Pt3Pd2Ni3Si4 (Pm)

The starting structure is that of Ni2Si (P6_3/mmc), with 3/8 of the Ni replaced by Pt and 1/4 of the Ni replaced by Pd in one ordered arrangement.

How was it computed?
The geometry is from PBE (420 eV cutoff) under symmetry constraints. Values from the machine-learned potential MACE-MPA-0 follow a separate relaxation.

Computing times, on virtual CPUs of a shared Intel Xeon (Granite Rapids) server
Method | k-points | One run
PBE | 5×8×4 | 3.9 min on 1 CPU
r2SCAN | 5×8×4 | 2.6 min on 1 CPU
MACE-MPA-0 | n/a | under 1 s on 1 CPU
One run is the wall time to compute the 12-atom cell from scratch, at fixed geometry with those k-points, plus any analysis of its bands, orbitals and charges, which differs between methods.

The density of states is a broadened average over interpolated bands, and can be 20% or more from the value at the Fermi level itself. The properties listed below are for a state with no moment on Ni. The k-mesh alone can make changes of about 3% in the density of states, so its trend here is hardly resolved.

What does the calculation predict?
Method | Formation energy (eV/atom) | Volume per atom (Å³) | Bulk modulus (GPa) | Density of states within 0.4 eV of E_F (states/eV per atom)
PBE | −0.597 | 13.53 | n/a | 0.21
MACE-MPA-0 | −0.591 | 13.44 | 184 | n/a

It has no band gap in PBE.

What is known of its stability?
At 0 K, MACE-MPA-0 finds no imaginary vibration in a supercell of 48 atoms.

Where are the atoms?
The crystal is monoclinic, Pm (No. 6), with a = 6.295 Å, b = 3.593 Å, c = 7.181 Å, β = 90.7°. Its sites are Si 1b (0.257, 1/2, 0.366), 1a (0.748, 0, 0.114), 1a (0.229, 0, 0.893), 1b (0.744, 1/2, 0.635); Ni 1a (0.362, 0, 0.181), 1b (0.057, 1/2, 0.079), 1a (0.862, 0, 0.825); Pd 1b (0.121, 1/2, 0.680), 1a (0.987, 0, 0.385); Pt 1b (0.639, 1/2, 0.319), 1b (0.534, 1/2, 0.921), 1a (0.460, 0, 0.602).